Relaxed structures: HfZr2N3

The amount of W in HfZr2N3 was varied, by putting it in place of one Hf atom in cells of 36 and 24 atoms. In each cell the atoms and the lattice relaxed.

W substituting for Hf in HfZr2N3 (P-6m2), 16.7% W, relaxed in PBEsol (Quantum ESPRESSO):
{"group": "P31m", "cell": {"a": 5.425, "c": 16.292}, "sites": [["Hf", "1a", 0, 0, 0.2504], ["Hf", "2b", "1/3", "2/3", 0.2508], ["Hf", "2b", "1/3", "2/3", 0.583], ["N", "3c", 0, 0.6663, 0.3328], ["N", "3c", 0, 0.6664, 0.8325], ["N", "3c", 0, 0.667, 0.0004], ["N", "3c", 0, 0.667, 0.1688], ["N", "3c", 0, 0.673, 0.6634], ["N", "3c", 0, 0.6731, 0.5022], ["W", "1a", 0, 0, 0.5831], ["Zr", "1a", 0, 0, 0.9166], ["Zr", "2b", "1/3", "2/3", 0.9162], ["Zr", "3c", 0, 0.3327, 0.4162], ["Zr", "3c", 0, 0.3329, 0.7497], ["Zr", "3c", 0, 0.3335, 0.084]]}

W substituting for Hf in HfZr2N3 (P-6m2), 25% W, relaxed in PBEsol (Quantum ESPRESSO):
24
Lattice="-1.5622 -2.7058 0 3.1244 0 0 0 0 32.6427" pbc="T T T"
N 0 0 -0.003
Zr 1.562 -0.902 1.369
N 0 0 2.741
Zr 0 -1.804 4.061
N 0 0 5.561
W 1.562 -0.902 6.808
N 0 0 8.065
Zr 0 -1.804 9.552
N 0 0 10.886
Hf 1.562 -0.902 12.225
N 0 0 13.559
Zr 0 -1.804 14.956
N 0 0 16.309
Zr 1.562 -0.902 17.676
N 0 0 19.046
Zr 0 -1.804 20.411
N 0 0 21.794
Hf 1.562 -0.902 23.127
N 0 0 24.465
Zr 0 -1.804 25.841
N 0 0 27.22
Hf 1.562 -0.902 28.562
N 0 0 29.892
Zr 0 -1.804 31.268
